Relaxed structures: Nb2CO

One point defect at a time was put into Nb2CO: C vacancy; O vacancy; Nb vacancy. The perfect cell has 28 atoms. Its lattice was held, and the atoms relaxed.

A neutral C vacancy in Nb2CO (R-3m), 28-atom cell, relaxed in PBEsol (VASP):
{"group": "R-3", "cell": {"a": 8.346, "c": 15.612}, "sites": [["C", "18f", 0.0511, 0.2438, 0.6665], ["Nb", "6c", 0, 0, 0.2617], ["Nb", "18f", 0.0426, 0.2186, 0.9266], ["Nb", "18f", 0.0455, 0.2392, 0.4042], ["O", "3b", 0, 0, 0.5], ["O", "18f", 0.048, 0.2411, 0.1673]]}

A neutral O vacancy in Nb2CO (R-3m), 28-atom cell, relaxed in PBEsol (VASP):
{"group": "R-3", "cell": {"a": 8.346, "c": 15.612}, "sites": [["C", "3b", 0, 0, 0.5], ["C", "18f", 0.0434, 0.2386, 0.1692], ["Nb", "6c", 0, 0, 0.2343], ["Nb", "18f", 0.0437, 0.2386, 0.4288], ["Nb", "18f", 0.0473, 0.2274, 0.915], ["O", "18f", 0.0378, 0.2251, 0.6685]]}

A neutral Nb vacancy in Nb2CO (R-3m), 28-atom cell, relaxed in PBEsol (VASP):
{"group": "R3", "cell": {"a": 8.346, "c": 15.612}, "sites": [["C", "3a", 0, 0, 0.5735], ["C", "9b", 0.0466, 0.2308, 0.2422], ["C", "9b", 0.1394, 0.7126, 0.5697], ["Nb", "3a", 0, 0, 0.8332], ["Nb", "9b", 0.0461, 0.234, 0.4956], ["Nb", "9b", 0.0507, 0.2471, 0.9748], ["Nb", "9b", 0.1408, 0.7185, 0.3101], ["Nb", "9b", 0.1483, 0.7061, 0.8337], ["O", "3a", 0, 0, 0.073], ["O", "9b", 0.0429, 0.2373, 0.7375], ["O", "9b", 0.1272, 0.7216, 0.0734]]}
